Computed properties of Mg2SeI2 (P-3m1)

The starting structure is a calculated one from the Alexandria database (agm005897399).

Method
VASP relaxed the cell in HSE06+D3, with PBE PAW potentials (Mg, Se, I_GW), a 370 eV cutoff, Gaussian smearing of 0.02 eV, 25% exact exchange screened at 0.2 1/Å, Pulay mixing, and energies, forces and stresses corrected to twice the k-points along each axis by r2SCAN's change. A copy was also relaxed with r2SCAN+D3(BJ) (our DFT code) and the machine-learned potential SevenNet-l3i5+D3(BJ).

Computing times, on virtual CPUs of a shared AMD EPYC server
Method | k-points | One run
HSE06+D3 (VASP) | 5×5×2 | not given
r2SCAN+D3(BJ) (our DFT code) | 7×7×3 | 21 s on 1 CPU
r2SCAN (VASP) | 7×7×3 | not given
SCAN+rVV10 (VASP) | 7×7×3 | not given
HISS+SOC (our DFT code) | 4×4×2 | 1.9 min on 2 CPUs
SevenNet-l3i5+D3(BJ) | n/a | under 1 s on 1 CPU
One run is the wall time to compute the 5-atom cell from scratch, at fixed geometry with those k-points, plus any analysis of its bands, orbitals and charges, which differs between methods. Semilocal runs correct the energies, forces and stresses of HSE06+D3 (VASP) for a coarse k-mesh, and a single run's time leaves them out.

Spin-orbit coupling is left out of the properties listed below, though the crystal holds I. The formation energy's elemental references include the I2 molecule. HSE06+D3 (VASP): In tests on layered crystals, this functional mostly had a layer's own lattice within 1%, but put the layers 2 to 3% too far apart.

Structure
The crystal is trigonal (P-3m1). Its primitive cell in fractional coordinates:
a, b, c = 4.003, 4.003, 10.278 Å; α, β, γ = 90°, 90°, 120°
Mg 0.3333 0.6667 0.1497
Mg 0.6667 0.3333 0.8503
Se 0 0 0
I 0.3333 0.6667 0.6844
I 0.6667 0.3333 0.3156

Properties
Property | Method and value
Band gap (eV) | HSE06+D3 gives 3.39, r2SCAN+D3(BJ) gives 3.08
Formation energy (eV/atom) | r2SCAN+D3(BJ) gives −1.457, SevenNet-l3i5+D3(BJ) gives −1.300
Volume per atom (Å³) | HSE06+D3 gives 28.53, r2SCAN+D3(BJ) gives 28.15, SevenNet-l3i5+D3(BJ) gives 27.90
Bulk modulus (GPa) | SevenNet-l3i5+D3(BJ) gives 21
Harmonic-mean electron mass (m_e) | r2SCAN+D3(BJ) gives 0.382
Harmonic-mean hole mass (m_e) | r2SCAN+D3(BJ) gives 0.54

In HSE06+D3 the gap is indirect; the valence edge is mainly I p.

Stability
At 0 K, rVV10 in our DFT code finds no imaginary vibration at the zone centre.